Relaxed structures: LaRh2As2

Biaxial strain was applied to LaRh2As2 in the (001) plane. Positive strain is tensile. Indices refer to the conventional cell of the ordered crystal (P4/nmm). The atoms and the rest of the lattice relaxed, so that the only stress is the imposed one.

LaRh2As2 (P4/nmm), relaxed in r2SCAN (VASP):
{"group": "P4/nmm", "origin": 2, "cell": {"a": 4.326, "c": 9.936}, "sites": [["As", "2b", 0.25, 0.75, 0.5], ["As", "2c", 0.25, 0.25, 0.8639], ["La", "2c", 0.25, 0.25, 0.2541], ["Rh", "2a", 0.25, 0.75, 0], ["Rh", "2c", 0.25, 0.25, 0.6167]]}

LaRh2As2 (P4/nmm), relaxed in vdW-DF (SIESTA):
{"group": "P4/nmm", "origin": 2, "cell": {"a": 4.458, "c": 10.173}, "sites": [["As", "2b", 0.25, 0.75, 0.5], ["As", "2c", 0.25, 0.25, 0.8657], ["La", "2c", 0.25, 0.25, 0.2534], ["Rh", "2a", 0.25, 0.75, 0], ["Rh", "2c", 0.25, 0.25, 0.6193]]}

LaRh2As2 (P4/nmm), -1.5% biaxial strain in the (001) plane, relaxed in r2SCAN (VASP):
{"group": "P4/nmm", "origin": 2, "cell": {"a": 4.261, "c": 10.107}, "sites": [["As", "2b", 0.25, 0.75, 0.5], ["As", "2c", 0.25, 0.25, 0.8633], ["La", "2c", 0.25, 0.25, 0.2533], ["Rh", "2a", 0.25, 0.75, 0], ["Rh", "2c", 0.25, 0.25, 0.6196]]}

LaRh2As2 (P4/nmm), -1.5% biaxial strain in the (001) plane, relaxed in PBE (Quantum ESPRESSO):
{"group": "P4/nmm", "origin": 2, "cell": {"a": 4.277, "c": 10.227}, "sites": [["As", "2b", 0.25, 0.75, 0.5], ["As", "2c", 0.25, 0.25, 0.8638], ["La", "2c", 0.25, 0.25, 0.253], ["Rh", "2a", 0.25, 0.75, 0], ["Rh", "2c", 0.25, 0.25, 0.6223]]}

LaRh2As2 (P4/nmm), -1.5% biaxial strain in the (001) plane, relaxed in vdW-DF (SIESTA):
{"group": "P4/nmm", "origin": 2, "cell": {"a": 4.392, "c": 10.362}, "sites": [["As", "2b", 0.25, 0.75, 0.5], ["As", "2c", 0.25, 0.25, 0.8642], ["La", "2c", 0.25, 0.25, 0.2524], ["Rh", "2a", 0.25, 0.75, 0], ["Rh", "2c", 0.25, 0.25, 0.6221]]}

LaRh2As2 (P4/nmm), -0.75% biaxial strain in the (001) plane, relaxed in r2SCAN (VASP):
{"group": "P4/nmm", "origin": 2, "cell": {"a": 4.294, "c": 10.02}, "sites": [["As", "2b", 0.25, 0.75, 0.5], ["As", "2c", 0.25, 0.25, 0.8635], ["La", "2c", 0.25, 0.25, 0.2538], ["Rh", "2a", 0.25, 0.75, 0], ["Rh", "2c", 0.25, 0.25, 0.6181]]}

LaRh2As2 (P4/nmm), -0.75% biaxial strain in the (001) plane, relaxed in PBE (Quantum ESPRESSO):
{"group": "P4/nmm", "origin": 2, "cell": {"a": 4.31, "c": 10.135}, "sites": [["As", "2b", 0.25, 0.75, 0.5], ["As", "2c", 0.25, 0.25, 0.8641], ["La", "2c", 0.25, 0.25, 0.2535], ["Rh", "2a", 0.25, 0.75, 0], ["Rh", "2c", 0.25, 0.25, 0.6207]]}

LaRh2As2 (P4/nmm), -0.75% biaxial strain in the (001) plane, relaxed in vdW-DF (SIESTA):
{"group": "P4/nmm", "origin": 2, "cell": {"a": 4.425, "c": 10.267}, "sites": [["As", "2b", 0.25, 0.75, 0.5], ["As", "2c", 0.25, 0.25, 0.8649], ["La", "2c", 0.25, 0.25, 0.253], ["Rh", "2a", 0.25, 0.75, 0], ["Rh", "2c", 0.25, 0.25, 0.6207]]}

LaRh2As2 (P4/nmm), +0.75% biaxial strain in the (001) plane, relaxed in r2SCAN (VASP):
{"group": "P4/nmm", "origin": 2, "cell": {"a": 4.359, "c": 9.852}, "sites": [["As", "2b", 0.25, 0.75, 0.5], ["As", "2c", 0.25, 0.25, 0.8645], ["La", "2c", 0.25, 0.25, 0.2545], ["Rh", "2a", 0.25, 0.75, 0], ["Rh", "2c", 0.25, 0.25, 0.6153]]}

LaRh2As2 (P4/nmm), +0.75% biaxial strain in the (001) plane, relaxed in PBE (Quantum ESPRESSO):
{"group": "P4/nmm", "origin": 2, "cell": {"a": 4.375, "c": 9.965}, "sites": [["As", "2b", 0.25, 0.75, 0.5], ["As", "2c", 0.25, 0.25, 0.8652], ["La", "2c", 0.25, 0.25, 0.2544], ["Rh", "2a", 0.25, 0.75, 0], ["Rh", "2c", 0.25, 0.25, 0.6181]]}

LaRh2As2 (P4/nmm), +0.75% biaxial strain in the (001) plane, relaxed in vdW-DF (SIESTA):
{"group": "P4/nmm", "origin": 2, "cell": {"a": 4.492, "c": 10.077}, "sites": [["As", "2b", 0.25, 0.75, 0.5], ["As", "2c", 0.25, 0.25, 0.8667], ["La", "2c", 0.25, 0.25, 0.2539], ["Rh", "2a", 0.25, 0.75, 0], ["Rh", "2c", 0.25, 0.25, 0.6181]]}

LaRh2As2 (P4/nmm), +1.5% biaxial strain in the (001) plane, relaxed in r2SCAN (VASP):
{"group": "P4/nmm", "origin": 2, "cell": {"a": 4.391, "c": 9.767}, "sites": [["As", "2b", 0.25, 0.75, 0.5], ["As", "2c", 0.25, 0.25, 0.8657], ["La", "2c", 0.25, 0.25, 0.2551], ["Rh", "2a", 0.25, 0.75, 0], ["Rh", "2c", 0.25, 0.25, 0.6142]]}

LaRh2As2 (P4/nmm), +1.5% biaxial strain in the (001) plane, relaxed in PBE (Quantum ESPRESSO):
{"group": "P4/nmm", "origin": 2, "cell": {"a": 4.408, "c": 9.881}, "sites": [["As", "2b", 0.25, 0.75, 0.5], ["As", "2c", 0.25, 0.25, 0.8663], ["La", "2c", 0.25, 0.25, 0.2551], ["Rh", "2a", 0.25, 0.75, 0], ["Rh", "2c", 0.25, 0.25, 0.6172]]}

LaRh2As2 (P4/nmm), +1.5% biaxial strain in the (001) plane, relaxed in vdW-DF (SIESTA):
{"group": "P4/nmm", "origin": 2, "cell": {"a": 4.525, "c": 9.983}, "sites": [["As", "2b", 0.25, 0.75, 0.5], ["As", "2c", 0.25, 0.25, 0.8679], ["La", "2c", 0.25, 0.25, 0.255], ["Rh", "2a", 0.25, 0.75, 0], ["Rh", "2c", 0.25, 0.25, 0.617]]}

LaRh2As2 (P4/nmm), +1.5% biaxial strain in the (001) plane, other dimensions held, relaxed in r2SCAN (VASP):
{"group": "P4/nmm", "origin": 2, "cell": {"a": 4.391, "c": 9.936}, "sites": [["As", "2b", 0.25, 0.75, 0.5], ["As", "2c", 0.25, 0.25, 0.8648], ["La", "2c", 0.25, 0.25, 0.2549], ["Rh", "2a", 0.25, 0.75, 0], ["Rh", "2c", 0.25, 0.25, 0.615]]}

LaRh2As2 (P4/nmm), +1.5% biaxial strain in the (001) plane, other dimensions held, relaxed in PBE (Quantum ESPRESSO):
{"group": "P4/nmm", "origin": 2, "cell": {"a": 4.408, "c": 10.048}, "sites": [["As", "2b", 0.25, 0.75, 0.5], ["As", "2c", 0.25, 0.25, 0.8655], ["La", "2c", 0.25, 0.25, 0.2546], ["Rh", "2a", 0.25, 0.75, 0], ["Rh", "2c", 0.25, 0.25, 0.6179]]}

LaRh2As2 (P4/nmm), +1.5% biaxial strain in the (001) plane, other dimensions held, relaxed in vdW-DF (SIESTA):
{"group": "P4/nmm", "origin": 2, "cell": {"a": 4.525, "c": 10.172}, "sites": [["As", "2b", 0.25, 0.75, 0.5], ["As", "2c", 0.25, 0.25, 0.867], ["La", "2c", 0.25, 0.25, 0.2543], ["Rh", "2a", 0.25, 0.75, 0], ["Rh", "2c", 0.25, 0.25, 0.6182]]}
